Relaxed structures: Be12Ti

In Be12Ti, every Ti atom was replaced by Fe, Zr, Hf or Ta. Each began in the structure of Be12Ti, and the atoms and the lattice relaxed within its symmetry.

Be12Ti (I4/mmm), relaxed in PBE (GPAW):
{"group": "I4/mmm", "cell": {"a": 7.338, "c": 4.179}, "sites": [["Be", "8f", 0.25, 0.25, 0.25], ["Be", "8i", 0, 0.351, 0], ["Be", "8j", 0, 0.2172, 0.5], ["Ti", "2a", 0, 0, 0]]}

Be12Fe (I4/mmm), relaxed in PBE (GPAW):
{"group": "I4/mmm", "cell": {"a": 7.169, "c": 4.101}, "sites": [["Be", "8f", 0.25, 0.25, 0.25], ["Be", "8i", 0, 0.3457, 0], ["Be", "8j", 0, 0.2094, 0.5], ["Fe", "2a", 0, 0, 0]]}

Be12Zr (I4/mmm), relaxed in PBE (GPAW):
{"group": "I4/mmm", "cell": {"a": 7.513, "c": 4.197}, "sites": [["Be", "8f", 0.25, 0.25, 0.25], ["Be", "8i", 0, 0.3545, 0], ["Be", "8j", 0, 0.2249, 0.5], ["Zr", "2a", 0, 0, 0]]}

Be12Ta (I4/mmm), relaxed in PBE (GPAW):
{"group": "I4/mmm", "cell": {"a": 7.333, "c": 4.213}, "sites": [["Be", "8f", 0.25, 0.25, 0.25], ["Be", "8i", 0, 0.3522, 0], ["Be", "8j", 0, 0.2167, 0.5], ["Ta", "2a", 0, 0, 0]]}

Be12Fe (I4/mmm), held on the lattice of Be12Ti, spin-polarized, relaxed in PBE (GPAW):
{"group": "I4/mmm", "cell": {"a": 7.338, "c": 4.18}, "sites": [["Be", "8f", 0.25, 0.25, 0.25], ["Be", "8i", 0, 0.3446, 0], ["Be", "8j", 0, 0.2093, 0.5], ["Fe", "2a", 0, 0, 0]]}
